Relaxed structures: SrAu2ZnSn

In SrAu2ZnSn, one Zn atom in 5 was replaced by Al, Co or Cu. All runs used one cell of 25 atoms, in which the atoms and the lattice relaxed.

SrAu2ZnSn (I-4m2), relaxed in r2SCAN:
{"group": "I-4m2", "cell": {"a": 4.435, "c": 11.791}, "sites": [["Au", "4e", 0, 0, 0.3834], ["Sn", "2d", 0, 0.5, 0.75], ["Sr", "2a", 0, 0, 0], ["Zn", "2c", 0, 0.5, 0.25]]}

SrAu2ZnSn (I-4m2), relaxed in PBEsol:
{"group": "I-4m2", "cell": {"a": 4.384, "c": 11.778}, "sites": [["Au", "4e", 0, 0, 0.3848], ["Sn", "2d", 0, 0.5, 0.75], ["Sr", "2a", 0, 0, 0], ["Zn", "2c", 0, 0.5, 0.25]]}

SrAu2ZnSn (I-4m2), relaxed in HSE06:
{"group": "I-4m2", "cell": {"a": 4.454, "c": 11.869}, "sites": [["Au", "4e", 0, 0, 0.3836], ["Sn", "2d", 0, 0.5, 0.75], ["Sr", "2a", 0, 0, 0], ["Zn", "2c", 0, 0.5, 0.25]]}

Al substituting for Zn in SrAu2ZnSn (I-4m2), 1 in 5, relaxed in r2SCAN:
{"group": "I-4", "cell": {"a": 9.907, "c": 11.81}, "sites": [["Al", "2c", 0, 0.5, 0.25], ["Au", "4e", 0, 0, 0.3836], ["Au", "8g", 0.0964, 0.3075, 0.1179], ["Au", "8g", 0.0997, 0.3, 0.8842], ["Sn", "2d", 0, 0.5, 0.75], ["Sn", "8g", 0.1007, 0.8023, 0.2499], ["Sr", "2a", 0, 0, 0], ["Sr", "8g", 0.1004, 0.2994, 0.5012], ["Zn", "8g", 0.1034, 0.8006, 0.7524]]}

Al substituting for Zn in SrAu2ZnSn (I-4m2), 1 in 5, relaxed in PBEsol:
{"group": "I-4", "cell": {"a": 9.809, "c": 11.77}, "sites": [["Al", "2c", 0, 0.5, 0.25], ["Au", "4e", 0, 0, 0.3848], ["Au", "8g", 0.0965, 0.3069, 0.1173], ["Au", "8g", 0.0995, 0.3005, 0.8859], ["Sn", "2d", 0, 0.5, 0.75], ["Sn", "8g", 0.1014, 0.803, 0.2497], ["Sr", "2a", 0, 0, 0], ["Sr", "8g", 0.1006, 0.299, 0.501], ["Zn", "8g", 0.1026, 0.8002, 0.7518]]}

Al substituting for Zn in SrAu2ZnSn (I-4m2), 1 in 5, relaxed in HSE06:
{"group": "I-4", "cell": {"a": 9.932, "c": 11.898}, "sites": [["Al", "2c", 0, 0.5, 0.25], ["Au", "4e", 0, 0, 0.3839], ["Au", "8g", 0.0954, 0.3092, 0.1167], ["Au", "8g", 0.0998, 0.2992, 0.8837], ["Sn", "2d", 0, 0.5, 0.75], ["Sn", "8g", 0.0998, 0.8014, 0.2502], ["Sr", "2a", 0, 0, 0], ["Sr", "8g", 0.1004, 0.2995, 0.5013], ["Zn", "8g", 0.1042, 0.8012, 0.7528]]}

Co substituting for Zn in SrAu2ZnSn (I-4m2), 1 in 5, spin-polarized, relaxed in r2SCAN:
{"group": "I-4", "cell": {"a": 9.865, "c": 11.831}, "sites": [["Au", "4e", 0, 0, 0.3796], ["Au", "8g", 0.0973, 0.3066, 0.0922], ["Au", "8g", 0.1071, 0.2861, 0.8629], ["Co", "2c", 0, 0.5, 0.25], ["Sn", "2d", 0, 0.5, 0.75], ["Sn", "8g", 0.0819, 0.7732, 0.2547], ["Sr", "2a", 0, 0, 0], ["Sr", "8g", 0.1004, 0.2978, 0.5105], ["Zn", "8g", 0.1089, 0.8094, 0.7562]]}

Co substituting for Zn in SrAu2ZnSn (I-4m2), 1 in 5, spin-polarized, relaxed in PBEsol:
{"group": "I-4", "cell": {"a": 9.697, "c": 11.875}, "sites": [["Au", "4e", 0, 0, 0.3802], ["Au", "8g", 0.0952, 0.3057, 0.089], ["Au", "8g", 0.1103, 0.2848, 0.8638], ["Co", "2c", 0, 0.5, 0.25], ["Sn", "2d", 0, 0.5, 0.75], ["Sn", "8g", 0.0806, 0.7664, 0.256], ["Sr", "2a", 0, 0, 0], ["Sr", "8g", 0.0992, 0.2984, 0.511], ["Zn", "8g", 0.1074, 0.8103, 0.7577]]}

Co substituting for Zn in SrAu2ZnSn (I-4m2), 1 in 5, spin-polarized, relaxed in HSE06:
{"group": "I-4", "cell": {"a": 9.926, "c": 11.9}, "sites": [["Au", "4e", 0, 0, 0.381], ["Au", "8g", 0.0979, 0.3054, 0.0943], ["Au", "8g", 0.1063, 0.2878, 0.8645], ["Co", "2c", 0, 0.5, 0.25], ["Sn", "2d", 0, 0.5, 0.75], ["Sn", "8g", 0.0839, 0.7769, 0.2543], ["Sr", "2a", 0, 0, 0], ["Sr", "8g", 0.1003, 0.2981, 0.5098], ["Zn", "8g", 0.1087, 0.8091, 0.7554]]}

Cu substituting for Zn in SrAu2ZnSn (I-4m2), 1 in 5, relaxed in r2SCAN:
{"group": "I-4", "cell": {"a": 9.868, "c": 11.843}, "sites": [["Au", "4e", 0, 0, 0.382], ["Au", "8g", 0.1003, 0.3035, 0.1014], ["Au", "8g", 0.1042, 0.291, 0.8707], ["Cu", "2c", 0, 0.5, 0.25], ["Sn", "2d", 0, 0.5, 0.75], ["Sn", "8g", 0.0874, 0.7835, 0.2528], ["Sr", "2a", 0, 0, 0], ["Sr", "8g", 0.0999, 0.3003, 0.5056], ["Zn", "8g", 0.1051, 0.8062, 0.7531]]}

Cu substituting for Zn in SrAu2ZnSn (I-4m2), 1 in 5, relaxed in PBEsol:
{"group": "I-4", "cell": {"a": 9.739, "c": 11.854}, "sites": [["Au", "4e", 0, 0, 0.3836], ["Au", "8g", 0.0994, 0.3032, 0.1013], ["Au", "8g", 0.1049, 0.2917, 0.8736], ["Cu", "2c", 0, 0.5, 0.25], ["Sn", "2d", 0, 0.5, 0.75], ["Sn", "8g", 0.0884, 0.7838, 0.2531], ["Sr", "2a", 0, 0, 0], ["Sr", "8g", 0.0997, 0.3004, 0.5054], ["Zn", "8g", 0.1038, 0.8056, 0.7532]]}

Cu substituting for Zn in SrAu2ZnSn (I-4m2), 1 in 5, relaxed in HSE06:
{"group": "I-4", "cell": {"a": 9.92, "c": 11.906}, "sites": [["Au", "4e", 0, 0, 0.3826], ["Au", "8g", 0.1003, 0.3033, 0.1019], ["Au", "8g", 0.1041, 0.2915, 0.8712], ["Cu", "2c", 0, 0.5, 0.25], ["Sn", "2d", 0, 0.5, 0.75], ["Sn", "8g", 0.0881, 0.7843, 0.2526], ["Sr", "2a", 0, 0, 0], ["Sr", "8g", 0.0998, 0.3004, 0.505], ["Zn", "8g", 0.105, 0.8063, 0.7528]]}
